Relaxed structures: NiCuAl2

Films of NiCuAl2 with (100) faces were cut to different thicknesses. Each has the bulk's composition, and bare surfaces. Indices refer to the conventional cell of the ordered crystal (Imm2). On the hexagonal axes of the simpler crystal in which Ni and Cu aren't told apart, (100) is of the type {11-20}. The in-plane lattice was held at the bulk's, and all atoms relaxed.

The (100) surface of NiCuAl2 (Imm2), 4.1 Å film, relaxed in PBEsol (VASP):
12
Lattice="7.7737 0 0 0 4.7448 0 0 0 15.7432" pbc="T T F"
Al 1.955 0.734 6.429
Al 5.819 0.734 6.429
Cu 0 3.994 6.65
Ni 3.887 4.079 6.672
Ni 0 1.595 7.872
Cu 3.887 1.6 7.872
Al 1.965 3.096 7.872
Al 5.809 3.096 7.872
Cu 0 3.994 9.093
Ni 3.887 4.079 9.071
Al 1.955 0.734 9.315
Al 5.819 0.734 9.315

The (100) surface of NiCuAl2 (Imm2), 5.5 Å film, relaxed in PBEsol (VASP):
16
Lattice="7.7737 0 0 0 4.7448 0 0 0 17.1148" pbc="T T F"
Cu 0 3.891 6.372
Al 2.115 0.645 6.489
Al 5.658 0.645 6.489
Ni 0 1.43 7.165
Ni 3.887 4.345 7.632
Al 1.742 3.035 7.819
Al 6.031 3.035 7.819
Cu 3.887 1.953 7.922
Cu 0 4.326 9.193
Al 2.145 0.663 9.296
Al 5.629 0.663 9.296
Ni 0 1.973 9.483
Ni 3.887 3.803 9.95
Al 1.772 3.017 10.626
Al 6.002 3.017 10.626
Cu 3.887 1.518 10.743

The (100) surface of NiCuAl2 (Imm2), 6.9 Å film, relaxed in PBEsol (VASP):
20
Lattice="7.7737 0 0 0 4.7448 0 0 0 18.4864" pbc="T T F"
Al 1.994 0.753 6.434
Al 5.78 0.753 6.434
Cu 0 4.089 6.774
Ni 3.887 4.112 6.767
Ni 0 1.64 7.659
Al 1.992 3.113 7.792
Al 5.781 3.113 7.792
Cu 3.887 1.569 7.948
Al 1.772 0.737 9.243
Al 6.001 0.737 9.243
Cu 0 3.695 9.243
Ni 3.887 3.99 9.243
Cu 3.887 1.569 10.539
Al 1.992 3.113 10.695
Al 5.781 3.113 10.695
Ni 0 1.64 10.828
Cu 0 4.089 11.712
Ni 3.887 4.112 11.719
Al 1.994 0.753 12.053
Al 5.78 0.753 12.053

The (100) surface of NiCuAl2 (Imm2), 8.2 Å film, relaxed in PBEsol (VASP):
24
Lattice="7.7737 0 0 0 4.7448 0 0 0 19.858" pbc="T T F"
Al 1.963 0.753 6.467
Al 5.81 0.753 6.467
Cu 0 4.085 6.778
Ni 3.887 4.184 6.884
Ni 0 1.638 7.821
Al 1.963 3.112 7.811
Al 5.811 3.112 7.811
Cu 3.887 1.645 7.914
Al 1.906 0.714 9.226
Al 5.868 0.714 9.226
Cu 0 3.859 9.298
Ni 3.887 3.901 9.334
Ni 0 1.529 10.524
Cu 3.887 1.486 10.56
Al 1.981 3.086 10.632
Al 5.793 3.086 10.632
Cu 0 4.018 11.944
Al 1.924 0.74 12.047
Al 5.85 0.74 12.047
Ni 3.887 4.011 12.037
Ni 0 1.812 12.974
Cu 3.887 1.713 13.08
Al 1.923 3.125 13.39
Al 5.85 3.125 13.39
